Relaxed structures: In4GaAsSb4

Biaxial strain was applied to In4GaAsSb4 in the (001) plane. Positive strain is tensile. Indices refer to the conventional cell of the ordered crystal (Imm2). On the tetragonal axes of the simpler crystal in which Ga and In aren't told apart, (001) is of the type {001}. The atoms and the rest of the lattice relaxed, so that the only stress is the imposed one.

In4GaAsSb4 (Imm2), relaxed in r2SCAN (VASP):
{"group": "Imm2", "cell": {"a": 4.525, "b": 4.525, "c": 31.827}, "sites": [["As", "2b", 0, 0.5, 0.9475], ["Ga", "2a", 0, 0, 0.8029], ["In", "2a", 0, 0, 0.2038], ["In", "2a", 0, 0, 0.4017], ["In", "2a", 0, 0, 0.5984], ["In", "2a", 0, 0, 0.9932], ["Sb", "2b", 0, 0.5, 0.1511], ["Sb", "2b", 0, 0.5, 0.3489], ["Sb", "2b", 0, 0.5, 0.5459], ["Sb", "2b", 0, 0.5, 0.7567]]}

In4GaAsSb4 (Imm2), relaxed in SOGGA (VASP):
{"group": "Imm2", "cell": {"a": 4.491, "b": 4.492, "c": 31.465}, "sites": [["As", "2a", 0, 0, 0.9474], ["Ga", "2b", 0, 0.5, 0.8028], ["In", "2b", 0, 0.5, 0.2038], ["In", "2b", 0, 0.5, 0.4017], ["In", "2b", 0, 0.5, 0.5984], ["In", "2b", 0, 0.5, 0.9932], ["Sb", "2a", 0, 0, 0.1512], ["Sb", "2a", 0, 0, 0.3488], ["Sb", "2a", 0, 0, 0.5459], ["Sb", "2a", 0, 0, 0.7568]]}

In4GaAsSb4 (Imm2), -1.6% biaxial strain in the (001) plane, relaxed in r2SCAN (VASP):
{"group": "Imm2", "cell": {"a": 4.452, "b": 4.453, "c": 32.348}, "sites": [["As", "2a", 0, 0, 0.9475], ["Ga", "2b", 0, 0.5, 0.8027], ["In", "2b", 0, 0.5, 0.2037], ["In", "2b", 0, 0.5, 0.4016], ["In", "2b", 0, 0.5, 0.5985], ["In", "2b", 0, 0.5, 0.9934], ["Sb", "2a", 0, 0, 0.1512], ["Sb", "2a", 0, 0, 0.3487], ["Sb", "2a", 0, 0, 0.546], ["Sb", "2a", 0, 0, 0.7567]]}

In4GaAsSb4 (Imm2), -1.6% biaxial strain in the (001) plane, relaxed in PBEsol (VASP):
{"group": "Imm2", "cell": {"a": 4.436, "b": 4.438, "c": 32.136}, "sites": [["As", "2b", 0, 0.5, 0.9475], ["Ga", "2a", 0, 0, 0.8027], ["In", "2a", 0, 0, 0.2037], ["In", "2a", 0, 0, 0.4016], ["In", "2a", 0, 0, 0.5985], ["In", "2a", 0, 0, 0.9934], ["Sb", "2b", 0, 0.5, 0.1512], ["Sb", "2b", 0, 0.5, 0.3487], ["Sb", "2b", 0, 0.5, 0.5461], ["Sb", "2b", 0, 0.5, 0.7566]]}

In4GaAsSb4 (Imm2), -1.6% biaxial strain in the (001) plane, relaxed in SOGGA (VASP):
{"group": "Imm2", "cell": {"a": 4.419, "b": 4.42, "c": 32.018}, "sites": [["As", "2a", 0, 0, 0.9475], ["Ga", "2b", 0, 0.5, 0.8027], ["In", "2b", 0, 0.5, 0.2038], ["In", "2b", 0, 0.5, 0.4016], ["In", "2b", 0, 0.5, 0.5985], ["In", "2b", 0, 0.5, 0.9933], ["Sb", "2a", 0, 0, 0.1512], ["Sb", "2a", 0, 0, 0.3487], ["Sb", "2a", 0, 0, 0.546], ["Sb", "2a", 0, 0, 0.7567]]}

In4GaAsSb4 (Imm2), -0.8% biaxial strain in the (001) plane, relaxed in r2SCAN (VASP):
{"group": "Imm2", "cell": {"a": 4.488, "b": 4.489, "c": 32.092}, "sites": [["As", "2b", 0, 0.5, 0.9475], ["Ga", "2a", 0, 0, 0.8028], ["In", "2a", 0, 0, 0.2037], ["In", "2a", 0, 0, 0.4016], ["In", "2a", 0, 0, 0.5985], ["In", "2a", 0, 0, 0.9933], ["Sb", "2b", 0, 0.5, 0.1512], ["Sb", "2b", 0, 0.5, 0.3488], ["Sb", "2b", 0, 0.5, 0.546], ["Sb", "2b", 0, 0.5, 0.7567]]}

In4GaAsSb4 (Imm2), -0.8% biaxial strain in the (001) plane, relaxed in PBEsol (VASP):
{"group": "Imm2", "cell": {"a": 4.472, "b": 4.474, "c": 31.867}, "sites": [["As", "2b", 0, 0.5, 0.9475], ["Ga", "2a", 0, 0, 0.8027], ["In", "2a", 0, 0, 0.2037], ["In", "2a", 0, 0, 0.4016], ["In", "2a", 0, 0, 0.5985], ["In", "2a", 0, 0, 0.9934], ["Sb", "2b", 0, 0.5, 0.1512], ["Sb", "2b", 0, 0.5, 0.3488], ["Sb", "2b", 0, 0.5, 0.546], ["Sb", "2b", 0, 0.5, 0.7566]]}

In4GaAsSb4 (Imm2), -0.8% biaxial strain in the (001) plane, relaxed in SOGGA (VASP):
{"group": "Imm2", "cell": {"a": 4.455, "b": 4.456, "c": 31.743}, "sites": [["As", "2b", 0, 0.5, 0.9475], ["Ga", "2a", 0, 0, 0.8028], ["In", "2a", 0, 0, 0.2038], ["In", "2a", 0, 0, 0.4016], ["In", "2a", 0, 0, 0.5985], ["In", "2a", 0, 0, 0.9933], ["Sb", "2b", 0, 0.5, 0.1512], ["Sb", "2b", 0, 0.5, 0.3487], ["Sb", "2b", 0, 0.5, 0.546], ["Sb", "2b", 0, 0.5, 0.7567]]}

In4GaAsSb4 (Imm2), +0.8% biaxial strain in the (001) plane, relaxed in r2SCAN (VASP):
{"group": "Imm2", "cell": {"a": 4.56, "b": 4.561, "c": 31.558}, "sites": [["As", "2a", 0, 0, 0.9475], ["Ga", "2b", 0, 0.5, 0.8029], ["In", "2b", 0, 0.5, 0.2038], ["In", "2b", 0, 0.5, 0.4017], ["In", "2b", 0, 0.5, 0.5984], ["In", "2b", 0, 0.5, 0.9932], ["Sb", "2a", 0, 0, 0.1511], ["Sb", "2a", 0, 0, 0.3489], ["Sb", "2a", 0, 0, 0.5458], ["Sb", "2a", 0, 0, 0.7567]]}

In4GaAsSb4 (Imm2), +0.8% biaxial strain in the (001) plane, relaxed in PBEsol (VASP):
{"group": "Imm2", "cell": {"a": 4.544, "b": 4.546, "c": 31.306}, "sites": [["As", "2a", 0, 0, 0.9475], ["Ga", "2b", 0, 0.5, 0.8028], ["In", "2b", 0, 0.5, 0.2038], ["In", "2b", 0, 0.5, 0.4017], ["In", "2b", 0, 0.5, 0.5984], ["In", "2b", 0, 0.5, 0.9932], ["Sb", "2a", 0, 0, 0.1511], ["Sb", "2a", 0, 0, 0.3489], ["Sb", "2a", 0, 0, 0.5459], ["Sb", "2a", 0, 0, 0.7567]]}

In4GaAsSb4 (Imm2), +0.8% biaxial strain in the (001) plane, relaxed in SOGGA (VASP):
{"group": "Imm2", "cell": {"a": 4.527, "b": 4.528, "c": 31.167}, "sites": [["As", "2b", 0, 0.5, 0.9474], ["Ga", "2a", 0, 0, 0.8029], ["In", "2a", 0, 0, 0.2038], ["In", "2a", 0, 0, 0.4017], ["In", "2a", 0, 0, 0.5984], ["In", "2a", 0, 0, 0.9931], ["Sb", "2b", 0, 0.5, 0.1512], ["Sb", "2b", 0, 0.5, 0.3488], ["Sb", "2b", 0, 0.5, 0.5458], ["Sb", "2b", 0, 0.5, 0.7568]]}

In4GaAsSb4 (Imm2), +1.6% biaxial strain in the (001) plane, relaxed in r2SCAN (VASP):
{"group": "Imm2", "cell": {"a": 4.597, "b": 4.597, "c": 31.285}, "sites": [["As", "2a", 0, 0, 0.9475], ["Ga", "2b", 0, 0.5, 0.8029], ["In", "2b", 0, 0.5, 0.2038], ["In", "2b", 0, 0.5, 0.4018], ["In", "2b", 0, 0.5, 0.5983], ["In", "2b", 0, 0.5, 0.9932], ["Sb", "2a", 0, 0, 0.1511], ["Sb", "2a", 0, 0, 0.349], ["Sb", "2a", 0, 0, 0.5458], ["Sb", "2a", 0, 0, 0.7567]]}

In4GaAsSb4 (Imm2), +1.6% biaxial strain in the (001) plane, relaxed in PBEsol (VASP):
{"group": "Imm2", "cell": {"a": 4.58, "b": 4.582, "c": 31.023}, "sites": [["As", "2a", 0, 0, 0.9474], ["Ga", "2b", 0, 0.5, 0.8029], ["In", "2b", 0, 0.5, 0.2038], ["In", "2b", 0, 0.5, 0.4017], ["In", "2b", 0, 0.5, 0.5984], ["In", "2b", 0, 0.5, 0.9932], ["Sb", "2a", 0, 0, 0.1511], ["Sb", "2a", 0, 0, 0.3489], ["Sb", "2a", 0, 0, 0.5458], ["Sb", "2a", 0, 0, 0.7567]]}

In4GaAsSb4 (Imm2), +1.6% biaxial strain in the (001) plane, relaxed in SOGGA (VASP):
{"group": "Imm2", "cell": {"a": 4.563, "b": 4.564, "c": 30.874}, "sites": [["As", "2a", 0, 0, 0.9474], ["Ga", "2b", 0, 0.5, 0.803], ["In", "2b", 0, 0.5, 0.2039], ["In", "2b", 0, 0.5, 0.4018], ["In", "2b", 0, 0.5, 0.5984], ["In", "2b", 0, 0.5, 0.993], ["Sb", "2a", 0, 0, 0.1512], ["Sb", "2a", 0, 0, 0.3489], ["Sb", "2a", 0, 0, 0.5457], ["Sb", "2a", 0, 0, 0.7568]]}

In4GaAsSb4 (Imm2), +1.6% biaxial strain in the (001) plane, other dimensions held, relaxed in r2SCAN (VASP):
{"group": "Imm2", "cell": {"a": 4.597, "b": 4.597, "c": 31.832}, "sites": [["As", "2b", 0, 0.5, 0.9475], ["Ga", "2a", 0, 0, 0.8029], ["In", "2a", 0, 0, 0.2037], ["In", "2a", 0, 0, 0.4017], ["In", "2a", 0, 0, 0.5984], ["In", "2a", 0, 0, 0.9933], ["Sb", "2b", 0, 0.5, 0.1511], ["Sb", "2b", 0, 0.5, 0.349], ["Sb", "2b", 0, 0.5, 0.5459], ["Sb", "2b", 0, 0.5, 0.7566]]}

In4GaAsSb4 (Imm2), +1.6% biaxial strain in the (001) plane, other dimensions held, relaxed in PBEsol (VASP):
{"group": "Imm2", "cell": {"a": 4.58, "b": 4.582, "c": 31.596}, "sites": [["As", "2b", 0, 0.5, 0.9475], ["Ga", "2a", 0, 0, 0.8028], ["In", "2a", 0, 0, 0.2037], ["In", "2a", 0, 0, 0.4017], ["In", "2a", 0, 0, 0.5985], ["In", "2a", 0, 0, 0.9934], ["Sb", "2b", 0, 0.5, 0.1511], ["Sb", "2b", 0, 0.5, 0.3489], ["Sb", "2b", 0, 0.5, 0.546], ["Sb", "2b", 0, 0.5, 0.7565]]}

In4GaAsSb4 (Imm2), +1.6% biaxial strain in the (001) plane, other dimensions held, relaxed in SOGGA (VASP):
{"group": "Imm2", "cell": {"a": 4.563, "b": 4.564, "c": 31.465}, "sites": [["As", "2a", 0, 0, 0.9475], ["Ga", "2b", 0, 0.5, 0.8028], ["In", "2b", 0, 0.5, 0.2037], ["In", "2b", 0, 0.5, 0.4017], ["In", "2b", 0, 0.5, 0.5984], ["In", "2b", 0, 0.5, 0.9933], ["Sb", "2a", 0, 0, 0.1511], ["Sb", "2a", 0, 0, 0.3489], ["Sb", "2a", 0, 0, 0.5459], ["Sb", "2a", 0, 0, 0.7567]]}
